Crystal record: Co7LiCu4 (Pmm2)

This crystal was built from Ni7Cu5 (Pmm2) by replacing 20% of the Cu by Li in an ordered pattern, then replacing Ni by Co.

Method
Structure relaxed by PBEsol in our DFT code. Also run on that structure: the hybrid HSE06 (our DFT code) and r2SCAN (VASP). Relaxed separately: the machine-learned potential SevenNet-0.

Computing times, on virtual CPUs of a shared AMD EPYC server
Method | k-points | One run
PBEsol (our DFT code) | 13×4×5 | 2.3 min on 2 CPUs
r2SCAN (VASP) | 13×4×5 | not given
TM (VASP) | 13×4×5 | not given
HSE06 (our DFT code) | 12×4×5 | 5.1 min on 16 CPUs
SevenNet-0 | n/a | under 1 s on 1 CPU
One run is the wall time to compute the 12-atom cell from scratch, at fixed geometry with those k-points, plus any analysis of its bands, orbitals and charges, which differs between methods.

HSE06 tends to make a metal's bands too wide and its moments too large, so a GGA is often nearer to measurement. The density of states is a broadened average over interpolated bands, and can be 20% or more from the value at the Fermi level itself. Bulk Co7LiCu4 was computed with parallel spins. At its relaxed geometry under PBEsol, one antiparallel start ends within 15 meV per magnetic atom, so the true order is left open.

Structure
The crystal is orthorhombic, Pmm2 (No. 25), with a = 2.462 Å, b = 7.460 Å, c = 7.043 Å. Its sites are Co 1a (0, 0, 0.006), 1a (0, 0, 0.481), 1d (1/2, 1/2, 0.724), 2g (0, 0.329, 0.495), 2h (1/2, 0.162, 0.247); Li 1d (1/2, 1/2, 0.240); Cu 2g (0, 0.334, 0.986), 2h (1/2, 0.162, 0.742).

Stability
At 0 K, SevenNet-0 finds no imaginary vibration in a supercell of 48 atoms. In PBEsol it is unstable against its elements.

Properties
Property | Method and value
Formation energy (eV/atom) | PBEsol gives 0.116, SevenNet-0 gives 0.089
Spin moment per atom (μB) | PBEsol gives 0.88, HSE06 gives 1.08, r2SCAN gives 1.02
Volume per atom (Å³) | PBEsol gives 10.78, SevenNet-0 gives 11.23
Bulk modulus (GPa) | SevenNet-0 gives 142
Density of states within 0.4 eV of E_F (states/eV per atom) | PBEsol gives 0.95, HSE06 gives 0.30, r2SCAN gives 0.69

It has no band gap in PBEsol, and the states at the Fermi level are mainly Co d. It has none in HSE06 either. r2SCAN-L in the program VASP has no result, as it failed a test of convergence.